RbMnCrF6 (Imma)

The starting structure is that of CsMnCrF6 (Imma), with Cs replaced by Rb.

VASP relaxed the atoms and the lattice in PBE+U, with PBE PAW potentials (F, Cr_pv, Mn_pv, Rb_sv), a 520 eV cutoff, Gaussian smearing of 0.05 eV, U = 3.7 eV on Cr d, U = 3.9 eV on Mn d and 4×4×4 k-points along the computed cell's own vectors. r2SCAN was run once at that geometry, with no U, from the same starting spins. Its potential for Cr has the 3p shell in the core. The spins are collinear and spin–orbit coupling is left out, so no moment has an orbital part. An atom's moment is the part within a sphere round it, so the atoms' moments needn't add up to the cell's. In a test, such moments on V to Ni lay typically 0.2 to 0.4 μB from measured ordered moments. In a test, a search of spin orders like the one below ended with antiparallel spins for three in four known antiferromagnets, and with parallel ones for seven in eight ferromagnets.

Computing times, on virtual CPUs of a shared server
Method | k-points | Work | Runs | Total CPU time
PBE+U (VASP) | 4×4×4 | 1 cell of 18 atoms, relaxed | 4 | 3 h
r2SCAN (VASP) | 4×4×4 | 1 cell of 18 atoms, fixed geometry | 1 | 89 min
A total includes any relaxation, mostly from another method's geometry, and further runs for band edges, spin states, other properties or references, whose cells and meshes can differ.

The PBE+U formation energy is against the pure elements, each relaxed by the same method but with no U on Cr or Mn. It includes the fitted corrections of Wang et al. (2021) that the Materials Project uses: −0.462 eV for each F, −1.999 eV for each Cr and −1.668 eV for each Mn. In a test on known compounds, such values lay typically 0.05 eV per atom from measured enthalpies, and over 0.18 in one case of ten. It doesn't show whether the crystal is stable against other compounds.

The crystal is orthorhombic (Imma). Its 18-atom cell in POSCAR format:
RbMnCrF6
1.0
-3.7632 3.7599 5.3583
3.7632 -3.7599 5.3583
3.7632 3.7599 -5.3583
F Cr Mn Rb
12 2 2 2
Direct
0.5521 0.3021 0.25
0.1635 0.9135 0.25
0.5619 0.3386 0.6465
0.192 0.9153 0.8535
0.192 0.3386 0.2767
0.5619 0.9153 0.2233
0.4479 0.6979 0.75
0.8365 0.0865 0.75
0.4381 0.6614 0.3535
0.808 0.0847 0.1465
0.808 0.6614 0.7233
0.4381 0.0847 0.7767
0.5 0 0
0.5 0.5 0.5
0 0 0
0.5 0 0.5
0.1125 0.3625 0.75
0.8875 0.6375 0.25

Spin moments in μB, in the same order of atoms:
PBE+U: 0.00 0.04 0.02 0.02 0.02 0.02 0.00 0.04 0.02 0.02 0.02 0.02 2.94 2.94 4.67 4.67 0.00 0.00
r2SCAN: 0.01 0.06 0.03 0.03 0.03 0.03 0.01 0.06 0.03 0.03 0.03 0.03 2.92 2.92 4.60 4.60 0.00 0.00

Property | Method and value
Net spin moment of the 18-atom cell | PBE+U gives 16.00 μB, r2SCAN gives 16.00 μB
Formation energy | PBE+U gives −3.072 eV/atom
Volume | PBE+U gives 16.85 Å³ per atom

In PBE+U the state given has parallel spins, and a gap at the computed k-points. Its spins started with sizes of 4 μB on Cr and 5 μB on Mn. The crystal was first relaxed from a start with parallel spins, and two other patterns of signs were then tried at that geometry. The first state is the one given. The nearest other had antiparallel spins that cancel, and lay within 1 meV per atom of Cr or Mn of it, above or below. So small a difference leaves the true order open. The relaxation kept the symmetry of the atoms and their starting spins. Any distortions of under 0.02 Å were then averaged out.